W2IrPt (Pmm2)

The starting structure is that of MoIr (Pmma), with Mo replaced by W and half of the Ir replaced by Pt in one ordered arrangement.

How was it computed?
We optimised the atoms and lattice with plane-wave PBE in VASP, keeping the symmetry. For comparison we relaxed it with the machine-learned potential MACE-MPA-0.

Computing times, on virtual CPUs of a shared server
Method | k-points | One run
PBE (VASP) | 12×8×7 | not given
r2SCAN (Quantum ESPRESSO) | 12×8×7 | 4 min on 8 CPUs
MACE-MPA-0 | n/a | under 1 s on 1 CPU
One run is the wall time to compute the 4-atom cell from scratch, at fixed geometry with those k-points, plus any analysis of its bands, orbitals and charges, which differs between methods.

The density of states is a broadened average over interpolated bands, and can be 20% or more from the value at the Fermi level itself. The Fermi velocity is from interpolated bands, which at times puts it 10 to 20% too low.

Where are the atoms?
{"space_group": "Pmm2 (No. 25)", "abc_angstrom": [2.779, 4.491, 4.914], "angles": [90, 90, 90], "sites": [["W", "1a", 0, 0, 0.8317], ["W", "1b", 0, 0.5, 0.1693], ["Ir", "1c", 0.5, 0, 0.3284], ["Pt", "1d", 0.5, 0.5, 0.6705]]}

What does the calculation predict?
Property | PBE | MACE-MPA-0
Formation energy (eV/atom) | −0.282 | −0.270
Volume per atom (Å³) | 15.33 | 15.21
Bulk modulus (GPa) | n/a | 349
Density of states at E_F (states/eV per atom) | 0.51 | n/a
Highest phonon at Γ (cm⁻¹) | 184 | 152
Mean Fermi velocity (10⁵ m/s) | 5.2 | n/a

It has no band gap in PBE.

What is known of its stability?
At 0 K, PBE finds no imaginary vibration at the zone centre.